Crystal record: Sc6SiSe5 (C2/m)

The starting structure is a calculated one from the Alexandria database (agm006120735).

The geometry is from r2SCAN (our DFT code, 500 eV cutoff) under symmetry constraints. Single-point runs followed with the hybrid HSE06 (our DFT code). Values from PBEsol (our DFT code) and the machine-learned potential SevenNet-l3i5 follow a separate relaxation.

Computing times, on virtual CPUs of a shared AMD EPYC server
Method | k-points | One run
r2SCAN (our DFT code) | 6×6×6 | 2.1 min on 1 CPU
r2SCAN (VASP) | 6×6×6 | not given
PBEsol (our DFT code) | 6×6×6 | 72 s on 1 CPU
TM (VASP) | 6×6×6 | not given
r2SCAN+D3(BJ)-ATM (our DFT code) | 6×6×6 | 74 s on 1 CPU
HSE06 (our DFT code) | 6×6×6 | 54 s on 12 CPUs
SevenNet-l3i5 | n/a | under 1 s on 1 CPU
One run is the wall time to compute the 12-atom cell from scratch, at fixed geometry with those k-points, plus any analysis of its bands, orbitals and charges, which differs between methods.

HSE06 tends to make a metal's bands too wide and its moments too large, so a GGA is often nearer to measurement. The density of states is a broadened average over interpolated bands, and can be 20% or more from the value at the Fermi level itself.

The crystal is monoclinic (C2/m). Its primitive cell in POSCAR format:
Sc6SiSe5
1.0
3.3488 -5.8085 -0.0013
3.3488 5.8085 -0.0013
-2.2347 0 6.3289
Si Sc Se
1 6 5
Direct
0 0 0
0.2358 0.2358 0.7621
0.7642 0.7642 0.2379
0.0797 0.3949 0.2389
0.9203 0.6051 0.7611
0.6051 0.9203 0.7611
0.3949 0.0797 0.2389
0.5 0.5 0.5
0.6664 0.3336 0
0.3336 0.6664 0
0.8295 0.1705 0.5
0.1705 0.8295 0.5

Property | r2SCAN | HSE06 | PBEsol | SevenNet-l3i5
Formation energy (eV/atom) | −1.722 | n/a | −1.577 | −1.555
Volume per atom (Å³) | 20.51 | n/a | 19.73 | 20.49
Bulk modulus (GPa) | n/a | n/a | 86 | 87
Density of states within 0.4 eV of E_F (states/eV per atom) | 0.45 | 0.37 | 0.46 | n/a
Shear modulus (GPa) | n/a | n/a | 49 | 39
Debye temperature from elasticity (K) | n/a | n/a | 391 | 353
Highest phonon at Γ (cm⁻¹) | n/a | n/a | 376 | 369

It has no band gap in r2SCAN, and the states at the Fermi level are mainly Sc d. It has none in HSE06 either.

At 0 K, PBEsol finds no imaginary vibration at the zone centre.